Computed properties of C7H6IN3O4S2 (P1)

C7H6IN3O4S2 was derived from C7H6ClN3O4S2 (P1) by replacing Cl by I.

How was it computed?
We optimised the atoms and lattice with plane-wave r2SCAN+D3(BJ) in our DFT code. We then ran the hybrid HSE06+D3(BJ) (VASP) on the result.

Computing times, on virtual CPUs of a shared AMD EPYC server
Method | k-points | One run
r2SCAN+D3(BJ) (our DFT code) | 5×4×3 | 2.2 min on 1 CPU
r2SCAN+D3(BJ)-ATM (our DFT code) | 5×4×3 | 2 min on 2 CPUs
TASK (VASP) | 5×4×3 | not given
DSH (VASP) | 3×2×2 | not given
HSE06+D3(BJ) (VASP) | 3×2×2 | not given
HSE06+BSE (VASP) | 5×4×3 | not given
One run is the wall time to compute the 23-atom cell from scratch, at fixed geometry with those k-points, plus any analysis of its bands, orbitals and charges, which differs between methods. One run of DSH (VASP) leaves out the run for its permittivity. The time of a method with +BSE in its name includes its semilocal bands and screening, but not the run whose gap it borrows.

Spin-orbit coupling is left out of the properties listed below, though the crystal holds I. The formation energy's elemental references include diamond-cubic C, the I2 molecule and the S8 molecule.

Where are the atoms?
The crystal is triclinic (P1). Its primitive cell in POSCAR format:
C7H6IN3O4S2
1.0
0.7301 -4.786 0.0215
6.5958 0.1353 0.1421
2.6945 -0.4487 8.5761
H C N O S I
6 7 3 4 2 1
Direct
0.592 0.5484 0.35
0.2206 0.6194 0.5045
0.9448 0.0684 0.3196
0.2767 0.9597 0.285
0.3663 0.8197 0.9211
0.901 0.5602 0.7279
0.5307 0.4148 0.4494
0.212 0.3245 0.677
0.3403 0.1143 0.7317
0.262 0.9806 0.8788
0.0484 0.0506 0.9709
0.9126 0.2594 0.914
0.9959 0.3957 0.7688
0.6792 0.2298 0.4738
0.3047 0.4635 0.536
0.0685 0.9453 0.2935
0.8239 0.9047 0.6956
0.452 0.8951 0.5334
0.1304 0.6653 0.1642
0.6668 0.8686 0.1805
0.5858 0.0157 0.6091
0.9658 0.8655 0.1575
0.5922 0.3915 0.0395

What is known of its stability?
At 0 K, rVV10 in our DFT code finds no imaginary vibration at the zone centre.

What does the calculation predict?
Method | Band gap (eV) | Formation energy (eV/atom) | Volume per atom (Å³) | Bulk modulus (GPa)
r2SCAN+D3(BJ) | 3.53 | −0.330 | 11.73 | 19
HSE06+D3(BJ) | 4.27 | n/a | n/a | n/a

In r2SCAN+D3(BJ) the gap is nearly direct; the valence edge is mainly I p and C p; the conduction edge is mainly C p. The hybrid DSH in the program VASP disagrees on the band gap, giving 5.77 eV. Excitons were added by the Bethe-Salpeter equation (HSE06+BSE, in VASP), on PBEsol bands moved rigidly to the gap of HSE06+D3(BJ). In tests, such excitons' binding energies lay up to 35% above those of published calculations. The ions are held still. In a polar crystal their screening weakens the real binding, at times severalfold if it is well under 1 eV. The equation's k-mesh and limited bands can put its refractive index 5% off, or 10% near the absorption edge. HSE06's gap is often 1 to 3 eV too narrow in a wide-gap crystal, and about 1 eV in a thin film, which puts the excitons too low by as much, and an index up to 15% too high. In HSE06+BSE, the lowest direct exciton's binding energy is 1.31 eV, the lowest bright exciton's energy is 3.23 eV and the mean refractive index at 589 nm is 2.03. The binding energy counts from the smallest direct gap, and that exciton is dark or weak.